Relaxed structures: Li3PS4

In Li3PS4, one S atom in 16 (site 2 of 3) was replaced by N, Br or I. All runs used one cell of 32 atoms, in which the atoms and the lattice relaxed.

Li3PS4 (Pmn21), relaxed in r2SCAN+D3(BJ)-ATM:
{"group": "Pmn2_1", "cell": {"a": 7.663, "b": 6.533, "c": 6.146}, "sites": [["Li", "2a", 0, 0.1482, 0.9984], ["Li", "4b", 0.2432, 0.3163, 0.4878], ["P", "2a", 0, 0.8182, 0.4877], ["S", "2a", 0, 0.113, 0.5996], ["S", "2a", 0, 0.8104, 0.1545], ["S", "4b", 0.2192, 0.6716, 0.5976]]}

Li3PS4 (Pmn21), relaxed in revPBE0:
{"group": "Pmn2_1", "cell": {"a": 7.808, "b": 6.649, "c": 6.242}, "sites": [["Li", "2a", 0, 0.1424, 0.9966], ["Li", "4b", 0.2438, 0.3162, 0.4893], ["P", "2a", 0, 0.8181, 0.4879], ["S", "2a", 0, 0.1091, 0.5962], ["S", "2a", 0, 0.8091, 0.1592], ["S", "4b", 0.2159, 0.6748, 0.5962]]}

N substituting for S (site 2 of 3) in Li3PS4 (Pmn21), 1 in 16, spin-polarized, relaxed in HSE06:
32
Lattice="0 6.6461 6.1089 0 -6.5835 6.0401 7.6082 0.0313 6.0745" pbc="T T T"
S 0 -0.665 2.35
P 0 1.24 3.087
S 0 1.311 5.136
S 2.124 -2.094 5.472
S 3.896 0.763 5.524
Li 1.624 -4.541 5.946
Li 0 5.972 5.91
Li 0 -0.878 6.104
P 3.817 -1.177 6.171
Li 2 2.108 6.219
S 3.79 -1.239 8.213
S 3.818 5.376 8.247
S 1.663 -4.394 8.42
S 0 -0.687 8.534
S 5.945 2.221 8.455
S 1.68 2.178 8.714
Li 3.737 -5.643 9.107
Li 5.798 -2.029 9.146
Li 3.871 0.972 9.142
Li 1.824 -2.096 9.194
Li 5.784 4.519 9.228
Li 1.81 4.586 9.181
P 0 1.195 9.345
N 0 1.223 10.968
S 5.484 -2.062 11.546
S 2.105 -2.114 11.607
S 3.712 0.794 11.598
S 5.503 4.501 11.641
Li 5.984 -4.509 12.02
P 3.791 -1.145 12.246
Li 5.608 2.139 12.294
S 5.928 2.209 14.789

N substituting for S (site 2 of 3) in Li3PS4 (Pmn21), 1 in 16, spin-polarized, relaxed in PBEsol:
32
Lattice="0 6.6102 6.0079 0 -6.5823 5.9778 7.5626 0.0139 5.9928" pbc="T T T"
S 0 -0.655 2.284
P 0 1.245 3.045
S 0 1.283 5.103
S 2.114 -2.162 5.383
S 3.885 0.726 5.434
Li 0 5.984 5.781
Li 1.563 -4.61 5.859
Li 0 -0.929 5.997
P 3.79 -1.213 6.099
Li 2.013 2.061 6.107
S 3.735 -1.251 8.147
S 3.828 5.345 8.162
S 1.667 -4.375 8.322
S 5.896 2.221 8.338
S 0 -0.673 8.412
S 1.666 2.195 8.572
Li 3.733 -5.614 8.96
Li 5.772 -2.025 8.992
Li 3.83 0.982 8.975
Li 1.791 4.571 9.007
Li 1.768 -2.108 9.105
Li 5.795 4.488 9.121
P 0 1.197 9.307
N 0 1.208 10.89
S 5.448 -2.148 11.376
S 3.677 0.74 11.426
S 2.063 -2.171 11.499
S 5.5 4.426 11.514
Li 5.999 -4.596 11.852
P 3.772 -1.199 12.091
Li 5.55 2.075 12.1
S 5.896 2.209 14.565

N substituting for S (site 2 of 3) in Li3PS4 (Pmn21), 1 in 16, spin-polarized, relaxed in r2SCAN:
32
Lattice="0 6.6527 6.1077 0 -6.5866 6.0352 7.6051 0.033 6.0714" pbc="T T T"
S 0 -0.661 2.341
P 0 1.244 3.086
S 0 1.307 5.14
S 2.124 -2.102 5.465
S 3.903 0.761 5.517
Li 1.608 -4.549 5.933
Li 0 5.983 5.898
Li 0 -0.892 6.103
P 3.816 -1.181 6.171
Li 2.006 2.102 6.21
S 3.784 -1.235 8.216
S 3.821 5.385 8.253
S 1.665 -4.387 8.415
S 0 -0.679 8.535
S 5.941 2.233 8.451
S 1.68 2.193 8.704
Li 3.737 -5.632 9.092
Li 5.799 -2.025 9.137
Li 3.868 0.987 9.129
Li 1.817 -2.096 9.198
Li 5.788 4.523 9.234
Li 1.806 4.595 9.173
P 0 1.204 9.357
N 0 1.241 10.97
S 5.481 -2.069 11.536
S 2.098 -2.122 11.61
S 3.702 0.794 11.589
S 5.507 4.498 11.646
Li 5.997 -4.516 12.005
P 3.789 -1.147 12.243
Li 5.599 2.135 12.281
S 5.925 2.226 14.775

N substituting for S (site 2 of 3) in Li3PS4 (Pmn21), 1 in 16, spin-polarized, relaxed in r2SCAN+D3(BJ)-ATM:
32
Lattice="0 6.6082 6.0683 0 -6.5419 5.9955 7.5307 0.0332 6.0319" pbc="T T T"
S 0 -0.66 2.311
P 0 1.237 3.067
S 0 1.292 5.117
S 2.096 -2.098 5.425
S 3.873 0.762 5.474
Li 1.587 -4.513 5.9
Li 0 5.943 5.857
P 3.783 -1.174 6.133
Li 0 -0.898 6.057
Li 1.991 2.083 6.174
S 3.745 -1.222 8.175
S 3.786 5.353 8.211
S 1.661 -4.346 8.359
S 5.87 2.229 8.395
S 0 -0.681 8.468
S 1.676 2.187 8.637
Li 3.702 -5.585 9.03
Li 1.795 -2.083 9.149
Li 5.748 -2.013 9.077
Li 3.829 0.99 9.067
Li 1.783 4.562 9.113
Li 5.736 4.492 9.186
P 0 1.198 9.29
N 0 1.235 10.901
S 2.059 -2.116 11.541
S 5.435 -2.064 11.457
S 3.658 0.795 11.506
S 5.472 4.459 11.577
Li 5.943 -4.48 11.932
P 3.748 -1.141 12.165
Li 5.54 2.117 12.206
S 5.855 2.22 14.668

N substituting for S (site 2 of 3) in Li3PS4 (Pmn21), 1 in 16, spin-polarized, relaxed in revPBE0:
32
Lattice="0 6.7097 6.1635 0 -6.6487 6.0965 7.6933 0.0305 6.13" pbc="T T T"
S 0 -0.663 2.385
P 0 1.249 3.114
S 0 1.323 5.167
S 2.157 -2.105 5.528
S 3.93 0.756 5.581
Li 1.655 -4.584 6
Li 0 6.032 5.968
P 3.856 -1.189 6.224
Li 0 -0.875 6.168
Li 2.017 2.131 6.273
S 3.834 -1.254 8.27
S 3.859 5.425 8.304
S 1.668 -4.45 8.503
S 6.025 2.229 8.536
S 0 -0.682 8.627
S 1.685 2.187 8.801
Li 3.779 -5.711 9.193
Li 5.858 -2.048 9.229
Li 3.915 0.969 9.227
Li 1.85 -2.116 9.268
Li 1.835 4.631 9.263
Li 5.843 4.563 9.302
P 0 1.207 9.434
N 0 1.235 11.063
S 2.148 -2.126 11.709
S 5.536 -2.075 11.658
S 3.764 0.787 11.711
S 5.545 4.553 11.743
Li 6.039 -4.554 12.13
P 3.837 -1.159 12.354
Li 5.676 2.161 12.403
S 6.009 2.217 14.931

Br substituting for S (site 2 of 3) in Li3PS4 (Pmn21), 1 in 16, spin-polarized, relaxed in HSE06:
32
Lattice="0 6.5889 6.4521 0 -6.4979 6.3551 7.6931 0.0455 6.4036" pbc="T T T"
S 0 -0.738 2.719
P 0 1.192 3.406
S 0 1.199 5.448
S 2.291 -2.148 5.707
Br 0 -5.046 5.798
S 3.9 0.805 5.756
Li 0 -1.07 6.221
P 3.907 -1.122 6.433
Li 1.987 2.152 6.354
Li 0 5.725 6.711
Li 2.085 -4.354 6.752
Li 5.608 2.189 6.801
S 3.858 -1.201 8.489
S 3.835 5.342 8.537
S 0 -0.766 8.676
S 1.704 2.176 8.794
S 1.701 -4.338 9.141
S 5.992 2.205 9.189
P 0 1.173 9.299
Li 3.888 -5.58 9.604
Li 5.773 -2.072 9.653
Li 1.86 -1.954 9.676
Li 3.805 0.963 9.652
Li 1.92 4.471 9.701
Li 5.833 4.589 9.725
S 5.402 -2.102 12.111
S 2.061 -1.956 12.166
S 3.793 0.851 12.16
S 5.632 4.587 12.214
P 3.786 -1.076 12.837
Li 5.706 2.198 12.758
S 5.989 2.222 15.198

Br substituting for S (site 2 of 3) in Li3PS4 (Pmn21), 1 in 16, spin-polarized, relaxed in PBEsol:
32
Lattice="0 6.5497 6.408 0 -6.441 6.2931 7.636 0.0544 6.3505" pbc="T T T"
S 0 -0.738 2.688
P 0 1.191 3.394
S 0 1.177 5.442
S 2.276 -2.155 5.645
Br 0 -4.957 5.722
S 3.878 0.82 5.688
Li 0 -1.106 6.133
Li 1.978 2.142 6.304
P 3.886 -1.109 6.376
Li 2.091 -4.32 6.712
Li 0 5.706 6.658
Li 5.545 2.176 6.769
S 3.827 -1.187 8.437
S 3.809 5.308 8.494
S 0 -0.76 8.57
S 1.709 2.192 8.72
S 1.705 -4.271 9.072
S 5.931 2.224 9.13
P 0 1.175 9.25
Li 3.869 -5.512 9.499
Li 5.733 -2.049 9.572
Li 1.834 -1.907 9.603
Li 3.767 0.983 9.556
Li 1.903 4.446 9.63
Li 5.802 4.588 9.66
S 5.36 -2.101 11.995
S 3.758 0.875 12.039
S 2.012 -1.931 12.063
S 5.624 4.565 12.121
P 3.75 -1.055 12.726
Li 5.658 2.196 12.655
S 5.927 2.246 15.071

Br substituting for S (site 2 of 3) in Li3PS4 (Pmn21), 1 in 16, spin-polarized, relaxed in r2SCAN:
32
Lattice="0 6.5912 6.4604 0 -6.4854 6.3482 7.6964 0.0529 6.4043" pbc="T T T"
S 0 -0.738 2.719
P 0 1.193 3.414
S 0 1.193 5.46
S 2.304 -2.145 5.698
Br 0 -5.006 5.792
S 3.903 0.821 5.757
Li 0 -1.093 6.205
P 3.916 -1.11 6.432
Li 1.985 2.163 6.359
Li 0 5.742 6.714
Li 2.093 -4.338 6.754
Li 5.603 2.2 6.81
S 3.863 -1.194 8.491
S 3.834 5.344 8.548
S 0 -0.772 8.662
S 1.707 2.181 8.799
S 1.704 -4.321 9.14
S 5.993 2.218 9.197
P 0 1.167 9.296
Li 3.889 -5.559 9.598
Li 5.778 -2.069 9.652
Li 1.863 -1.941 9.678
Li 3.807 0.979 9.654
Li 1.919 4.47 9.708
Li 5.834 4.598 9.735
S 5.392 -2.092 12.102
S 2.048 -1.933 12.164
S 3.793 0.874 12.162
S 5.649 4.606 12.221
P 3.781 -1.057 12.836
Li 5.711 2.216 12.764
S 5.989 2.234 15.203

Br substituting for S (site 2 of 3) in Li3PS4 (Pmn21), 1 in 16, spin-polarized, relaxed in r2SCAN+D3(BJ)-ATM:
32
Lattice="0 6.5471 6.4184 0 -6.4312 6.2959 7.6306 0.0579 6.3572" pbc="T T T"
S 0 -0.741 2.69
P 0 1.183 3.395
S 0 1.173 5.436
S 2.284 -2.133 5.647
Br 0 -4.942 5.741
S 3.871 0.834 5.707
Li 0 -1.109 6.146
Li 1.966 2.158 6.315
P 3.887 -1.092 6.383
Li 2.084 -4.297 6.709
Li 0 5.715 6.665
Li 5.547 2.192 6.771
S 3.831 -1.177 8.438
S 3.8 5.312 8.499
S 0 -0.777 8.583
S 1.704 2.173 8.736
S 1.701 -4.273 9.073
S 5.93 2.216 9.134
P 0 1.155 9.23
Li 3.857 -5.504 9.52
Li 5.73 -2.054 9.581
Li 1.846 -1.915 9.612
Li 3.773 0.985 9.581
Li 1.9 4.436 9.642
Li 5.785 4.574 9.673
S 5.347 -2.075 12.004
S 2.009 -1.904 12.071
S 3.76 0.892 12.064
S 5.621 4.585 12.133
P 3.744 -1.034 12.74
Li 5.664 2.216 12.672
S 5.927 2.231 15.093

Br substituting for S (site 2 of 3) in Li3PS4 (Pmn21), 1 in 16, spin-polarized, relaxed in revPBE0:
32
Lattice="0 6.6532 6.5151 0 -6.5671 6.423 7.7773 0.0431 6.4691" pbc="T T T"
S 0 -0.732 2.758
P 0 1.205 3.44
S 0 1.219 5.486
S 2.325 -2.161 5.773
S 3.942 0.794 5.824
Br 0 -5.107 5.864
Li 0 -1.061 6.293
Li 2.011 2.168 6.412
P 3.948 -1.139 6.5
Li 2.101 -4.404 6.821
Li 0 5.786 6.784
Li 5.676 2.206 6.867
S 3.9 -1.218 8.56
S 3.877 5.392 8.606
S 0 -0.76 8.774
S 1.709 2.187 8.882
S 1.706 -4.396 9.24
S 6.071 2.214 9.286
P 0 1.186 9.383
Li 3.927 -5.654 9.709
Li 5.834 -2.091 9.748
Li 1.882 -1.979 9.771
Li 3.85 0.956 9.755
Li 1.943 4.519 9.795
Li 5.896 4.631 9.817
S 5.452 -2.118 12.242
S 2.102 -1.978 12.296
S 3.835 0.837 12.293
S 5.676 4.632 12.342
Li 5.767 2.211 12.881
P 3.829 -1.096 12.969
S 6.068 2.23 15.351

I substituting for S (site 2 of 3) in Li3PS4 (Pmn21), 1 in 16, spin-polarized, relaxed in HSE06:
32
Lattice="0 6.5944 6.5018 0 -6.4762 6.3773 7.756 0.0591 6.4396" pbc="T T T"
S 0 -0.752 2.762
P 0 1.182 3.443
S 0 1.179 5.484
S 2.346 -2.13 5.74
I 0 -4.936 5.767
S 3.923 0.834 5.786
Li 0 -1.099 6.251
Li 1.985 2.16 6.36
P 3.954 -1.093 6.464
Li 0 5.615 6.82
Li 2.259 -4.272 6.871
Li 5.497 2.264 6.933
S 3.905 -1.182 8.522
S 3.851 5.353 8.584
S 0 -0.762 8.697
S 1.709 2.184 8.789
S 1.71 -4.322 9.222
P 0 1.185 9.322
S 6.046 2.214 9.284
Li 3.948 -5.554 9.651
Li 5.813 -2.08 9.706
Li 1.872 -1.916 9.711
Li 3.808 0.981 9.713
Li 1.943 4.456 9.768
Li 5.884 4.62 9.773
S 5.41 -2.071 12.18
S 2.078 -1.909 12.218
S 3.833 0.893 12.225
S 5.678 4.626 12.28
Li 5.771 2.219 12.8
P 3.802 -1.034 12.903
S 6.047 2.243 15.229

I substituting for S (site 2 of 3) in Li3PS4 (Pmn21), 1 in 16, spin-polarized, relaxed in PBEsol:
32
Lattice="0 6.561 6.4703 0 -6.3924 6.2947 7.7025 0.0843 6.3825" pbc="T T T"
S 0 -0.753 2.72
P 0 1.17 3.446
S 0 1.123 5.49
I 0 -4.736 5.674
S 2.355 -2.118 5.666
S 3.91 0.882 5.721
Li 0 -1.177 6.154
Li 1.964 2.175 6.286
P 3.948 -1.05 6.397
Li 2.276 -4.205 6.84
Li 0 5.668 6.767
Li 5.427 2.272 6.928
S 3.887 -1.152 8.461
S 3.815 5.325 8.548
S 0 -0.754 8.584
S 1.715 2.201 8.702
S 1.715 -4.232 9.157
S 5.988 2.245 9.245
P 0 1.191 9.253
Li 3.931 -5.464 9.531
Li 5.784 -2.051 9.613
Li 1.858 -1.845 9.625
Li 3.771 1.013 9.619
Li 1.919 4.426 9.701
Li 5.844 4.631 9.712
S 5.348 -2.034 12.049
S 2.008 -1.82 12.099
S 3.793 0.966 12.104
S 5.694 4.657 12.187
Li 5.739 2.259 12.668
P 3.754 -0.966 12.779
S 5.988 2.285 15.084

I substituting for S (site 2 of 3) in Li3PS4 (Pmn21), 1 in 16, spin-polarized, relaxed in r2SCAN:
32
Lattice="0 6.5949 6.511 0 -6.4636 6.3731 7.7656 0.0657 6.4421" pbc="T T T"
S 0 -0.756 2.77
P 0 1.181 3.456
S 0 1.173 5.499
S 2.361 -2.123 5.732
I 0 -4.908 5.765
S 3.93 0.851 5.789
Li 0 -1.124 6.238
Li 1.986 2.171 6.363
P 3.965 -1.08 6.463
Li 0 5.619 6.833
Li 2.268 -4.254 6.877
Li 5.498 2.275 6.946
S 3.912 -1.175 8.525
S 3.853 5.354 8.594
S 0 -0.768 8.687
S 1.713 2.188 8.792
S 1.713 -4.306 9.227
P 0 1.181 9.321
S 6.052 2.223 9.296
Li 3.952 -5.532 9.648
Li 5.82 -2.077 9.708
Li 1.877 -1.903 9.715
Li 3.813 0.997 9.717
Li 1.945 4.453 9.777
Li 5.888 4.627 9.784
S 5.405 -2.057 12.174
S 2.069 -1.887 12.218
S 3.836 0.917 12.231
S 5.697 4.642 12.287
Li 5.78 2.236 12.805
P 3.8 -1.014 12.905
S 6.053 2.254 15.234

I substituting for S (site 2 of 3) in Li3PS4 (Pmn21), 1 in 16, spin-polarized, relaxed in r2SCAN+D3(BJ)-ATM:
32
Lattice="0 6.5509 6.4697 0 -6.4059 6.3179 7.6998 0.0725 6.3938" pbc="T T T"
S 0 -0.761 2.744
P 0 1.17 3.439
S 0 1.152 5.477
I 0 -4.842 5.716
S 2.341 -2.106 5.679
S 3.898 0.868 5.737
Li 0 -1.141 6.175
Li 1.966 2.169 6.316
P 3.938 -1.058 6.411
Li 2.258 -4.209 6.832
Li 0 5.594 6.787
Li 5.441 2.269 6.908
S 3.882 -1.155 8.469
S 3.818 5.323 8.545
S 0 -0.772 8.608
S 1.71 2.181 8.727
S 1.71 -4.257 9.159
S 5.989 2.221 9.235
P 0 1.169 9.253
Li 3.92 -5.473 9.566
Li 5.772 -2.06 9.636
Li 1.863 -1.875 9.644
Li 3.78 1.005 9.642
Li 1.928 4.418 9.712
Li 5.837 4.603 9.72
S 5.358 -2.034 12.073
S 2.03 -1.852 12.119
S 3.802 0.941 12.131
S 5.67 4.627 12.195
Li 5.734 2.241 12.71
P 3.762 -0.985 12.805
S 5.99 2.253 15.121

I substituting for S (site 2 of 3) in Li3PS4 (Pmn21), 1 in 16, spin-polarized, relaxed in revPBE0:
32
Lattice="0 6.6574 6.5639 0 -6.5446 6.4449 7.8406 0.0564 6.5044" pbc="T T T"
S 0 -0.745 2.798
P 0 1.196 3.476
S 0 1.198 5.521
I 0 -4.996 5.822
S 2.381 -2.143 5.806
S 3.967 0.822 5.855
Li 0 -1.09 6.324
Li 2.008 2.173 6.42
P 3.995 -1.111 6.531
Li 2.271 -4.32 6.936
Li 0 5.675 6.89
Li 5.569 2.281 6.995
S 3.946 -1.2 8.594
S 3.894 5.401 8.654
S 0 -0.756 8.793
S 1.714 2.194 8.877
S 1.714 -4.379 9.318
P 0 1.198 9.404
S 6.126 2.222 9.377
Li 3.987 -5.627 9.757
Li 5.877 -2.099 9.8
Li 1.892 -1.942 9.807
Li 3.854 0.974 9.816
Li 1.963 4.502 9.859
Li 5.949 4.659 9.866
S 5.46 -2.086 12.31
S 2.118 -1.932 12.35
S 3.873 0.879 12.359
S 5.722 4.669 12.41
Li 5.832 2.229 12.924
P 3.845 -1.054 13.035
S 6.127 2.25 15.381
